NaMnWO4 (P4122)

The starting structure is that of LiZnNbO4 (P4122), with Zn replaced by Mn, Li replaced by Na, and Nb replaced by W.

Method
VASP relaxed the atoms and the lattice in PBE+U, with PBE PAW potentials (O, Na_pv, Mn_pv, W_sv), a 520 eV cutoff, Gaussian smearing of 0.05 eV, U = 3.9 eV on Mn d, U = 6.2 eV on W d and 4×4×3 k-points along the computed cell's own vectors. r2SCAN was run once at that geometry, with no U, from the same starting spins. The spins are collinear and spin–orbit coupling is left out, so no moment has an orbital part. An atom's moment is the part within a sphere round it, so the atoms' moments needn't add up to the cell's. In a test, such moments on V to Ni lay typically 0.2 to 0.4 μB from measured ordered moments. In a test, a search of spin orders like the one below ended with antiparallel spins for three in four known antiferromagnets, and with parallel ones for seven in eight ferromagnets.

Computing times, on virtual CPUs of a shared server
Method | k-points | Work | Runs | Total CPU time
PBE+U (VASP) | 4×4×3 | 1 cell of 28 atoms, relaxed | 7 | 3.6 h
r2SCAN (VASP) | 4×4×3 | 1 cell of 28 atoms, fixed geometry | 1 | 51 min
A total includes any relaxation, mostly from another method's geometry, and further runs for band edges, spin states, other properties or references, whose cells and meshes can differ.

The PBE+U formation energy is against the pure elements, each relaxed by the same method but with no U on Mn or W. It includes the fitted corrections of Wang et al. (2021) that the Materials Project uses: −0.687 eV for each O, −1.668 eV for each Mn and −4.438 eV for each W. In a test on known compounds, such values lay typically 0.05 eV per atom from measured enthalpies, and over 0.18 in one case of ten. It doesn't show whether the crystal is stable against other compounds.

Structure
The crystal is tetragonal, P4122 (No. 91), with a = 6.460 Å, c = 8.802 Å. These and the sites are of the conventional cell, and the computed one has 28 atoms.

Element | Site | Position | Spin moment in PBE+U (μB) | Spin moment in r2SCAN (μB)
O | 8d | 0.0319, 0.2882, 0.2280 | 0.00 | 0.00
O | 8d | 0.2846, 0.5167, 0.0189 | 0.00 | 0.01
Na | 4a | 0, 0.7620, 0 | 0.00 | 0.00
Mn | 4c | 0.7456, 0.2544, 0.1250 | 4.58 | 4.43
W | 4b | 1/2, 0.7605, 0 | −0.78 | −0.64

Results
Property | Method and value
Net spin moment of the 28-atom cell | PBE+U gives 16.00 μB, r2SCAN gives 15.99 μB
Formation energy | PBE+U gives −2.098 eV/atom
Volume | PBE+U gives 13.12 Å³ per atom

In PBE+U the state given has antiparallel spins that don't cancel, and a gap at the computed k-points. Its spins started with sizes of 5 μB on Mn and 0.6 μB on W. The crystal was first relaxed from a start with parallel spins, and two other patterns of signs were then tried at that geometry. The lower lay 20 meV per atom of Mn or W below the first state, so it was relaxed in its turn and is the one given. The first had parallel spins, with a net moment of 24.00 μB for this cell. An order that wasn't tried may lie lower. The relaxation kept the symmetry of the atoms and their starting spins. Any distortions of under 0.02 Å were then averaged out.